Computed properties of Sc4RhCu2In (R-3m)

Sc4RhCu2In was built from Sc4RhCu2Ga (R-3m) by replacing Ga by In.

We optimised the atoms and lattice with plane-wave r2SCAN in VASP, keeping the symmetry. For comparison we relaxed it with PBEsol (VASP) and the machine-learned potential PET-OMat-S.

Computing times, on virtual CPUs of a shared Intel Xeon server
Method | k-points | One run
r2SCAN (VASP) | 10×10×10 | not given
r2SCAN (GPAW) | 10×10×10 | 29 min on 8 CPUs
PBEsol (VASP) | 10×10×10 | not given
PET-OMat-S | n/a | under 1 s on 1 CPU
PBEsol+DMFT (w2dynamics) | 8×8×8 | not given
One run is the wall time to compute the 8-atom cell from scratch, at fixed geometry with those k-points, plus any analysis of its bands, orbitals and charges, which differs between methods. DMFT's k-points and times are for primitive cells, which can have fewer atoms, and one run covers its bands and all the iterations of its loop.

The density of states is a broadened average over interpolated bands, and can be 20% or more from the value at the Fermi level itself.

Property | Method and value
Formation energy (eV/atom) | r2SCAN gives −0.540, PBEsol gives −0.495, PET-OMat-S gives −0.494
Volume per atom (Å³) | r2SCAN gives 18.34, PBEsol gives 17.82, PET-OMat-S gives 18.54
Bulk modulus (GPa) | PET-OMat-S gives 90
Density of states at E_F (states/eV per atom) | r2SCAN gives 0.61, PBEsol gives 0.66

It has no band gap in r2SCAN. Dynamical mean-field theory (PBEsol+DMFT in w2dynamics; U = 4.5 eV and J = 0.67 eV on Rh d) describes the paramagnet at 600 K. Such results depend on U and J. The paramagnet is a Fermi liquid. It has a mass enhancement of 1.0 and no large unscreened d moment.

At 0 K, PET-OMat-S finds no imaginary vibration in a supercell of 64 atoms.

data_Sc4RhCu2In
_symmetry_space_group_name_H-M 'R-3m'
_symmetry_Int_Tables_number 166
_cell_length_a 4.698
_cell_length_b 4.698
_cell_length_c 23.027
_cell_angle_alpha 90
_cell_angle_beta 90
_cell_angle_gamma 120
loop_
_atom_site_label
_atom_site_fract_x
_atom_site_fract_y
_atom_site_fract_z
Sc1 0 0 0.1158
Sc2 0 0 0.3684
Cu1 0 0 0.244
In1 0 0 0.5
Rh1 0 0 0